Computed properties of InAlNSb (Pmc21)

This crystal was derived from InAlPSb (Pmc21; itself made from AlP by substitution) by replacing P by N.

Method
Structure relaxed by r2SCAN in the program VASP. Relaxed separately: PBEsol (VASP) and the machine-learned potential PET-OMAD-S.

Computing times, on virtual CPUs of a shared AMD EPYC server
Method | k-points | One run
r2SCAN (VASP) | 9×5×6 | 3.7 min on 2 CPUs
PBEsol (VASP) | 9×5×6 | 3.9 min on 1 CPU
MS2 (VASP) | 9×5×6 | 4.5 min on 2 CPUs
HSE06 (VASP) | 5×3×3 | 5.2 min on 16 CPUs
PET-OMAD-S | n/a | under 1 s on 1 CPU
One run is the wall time to compute the 8-atom cell from scratch, at fixed geometry with those k-points, plus any analysis of its bands, orbitals and charges, which differs between methods.

The cell's proportions changed by 28% as it relaxed. A machine-learned potential finds that this structure, once disturbed, distorts and gains at least 10 meV per atom. The density of states is a broadened average over interpolated bands, and can be 20% or more from the value at the Fermi level itself.

Properties
Method | Formation energy (eV/atom) | Volume per atom (Å³) | Density of states at E_F (states/eV per atom)
r2SCAN | −0.256 | 20.38 | 0.37
PBEsol | −0.191 | 20.12 | 0.38
PET-OMAD-S | −0.195 | 20.26 | n/a

It has no band gap in r2SCAN. With 12×7×8 k-points in place of 9×5×6, r2SCAN gives a density of states at E_F of 0.42 states/eV per atom.

Stability
At 0 K, r2SCAN finds a vibration that is very soft or unstable.

Structure
The crystal is orthorhombic (Pmc21). Its primitive cell in POSCAR format:
InAlNSb
1.0
3.2429 0 0
0 7.1931 0
0 0 6.9912
Al N In Sb
2 2 2 2
Direct
0.5 0.2376 0.5425
0.5 0.7624 0.0425
0 0.3527 0.6036
0 0.6473 0.1036
0 0.38 0.9313
0 0.62 0.4313
0.5 0.1198 0.1726
0.5 0.8802 0.6726